ScPtIn2 (I4/mmm)

The starting structure is a calculated one from the Alexandria database (agm005725814).

We optimised the atoms and lattice with plane-wave r2SCAN in our DFT code, keeping the symmetry. We then ran the hybrid HSE06 (our DFT code) on the result. For comparison we relaxed it with PBEsol (our DFT code).

Computing times, on virtual CPUs of a shared AMD EPYC server
Method | k-points | One run
r2SCAN (our DFT code) | 8×8×8 | 57 s on 1 CPU
r2SCAN (VASP) | 8×8×8 | not given
PBEsol (our DFT code) | 8×8×8 | 36 s on 1 CPU
r2SCAN+SOC (our DFT code) | 8×8×8 | 82 s on 2 CPUs
TM (VASP) | 8×8×8 | not given
HSE06 (our DFT code) | 8×8×8 | 56 s on 12 CPUs
One run is the wall time to compute the 8-atom cell from scratch, at fixed geometry with those k-points, plus any analysis of its bands, orbitals and charges, which differs between methods.

HSE06 tends to make a metal's bands too wide and its moments too large, so a GGA is often nearer to measurement. The density of states is a broadened average over interpolated bands, and can be 20% or more from the value at the Fermi level itself.

The crystal is tetragonal (I4/mmm). Its primitive cell in JSON:
{"lattice_angstrom": [[0.0, -4.5257, 0.0], [-4.5257, 0.0, 0.0], [2.2628, -2.2628, -7.9485]], "species": ["Sc", "Sc", "In", "In", "In", "In", "Pt", "Pt"], "fractional": [[0.1415, 0.8585, 0.717], [0.8585, 0.1415, 0.283], [0.5, 0.0, 0.0], [0.0, 0.5, 0.0], [0.354, 0.646, 0.2919], [0.646, 0.354, 0.7081], [0.75, 0.75, 0.5], [0.25, 0.25, 0.5]]}

Property | Method and value
Formation energy (eV/atom) | r2SCAN gives −0.698, PBEsol gives −0.631
Volume per atom (Å³) | r2SCAN gives 20.35, PBEsol gives 19.85
Bulk modulus (GPa) | PBEsol gives 85
Density of states at E_F (states/eV per atom) | r2SCAN gives 0.48, HSE06 gives 0.41, PBEsol gives 0.52

It has no band gap in r2SCAN. It has none in HSE06 either. With 11×11×11 k-points in place of 8×8×8, r2SCAN gives a density of states at E_F of 0.53 states/eV per atom.

At 0 K, PBEsol finds no imaginary vibration at the zone centre, though the machine-learned potential SevenNet-0 finds a vibration that is very soft or unstable.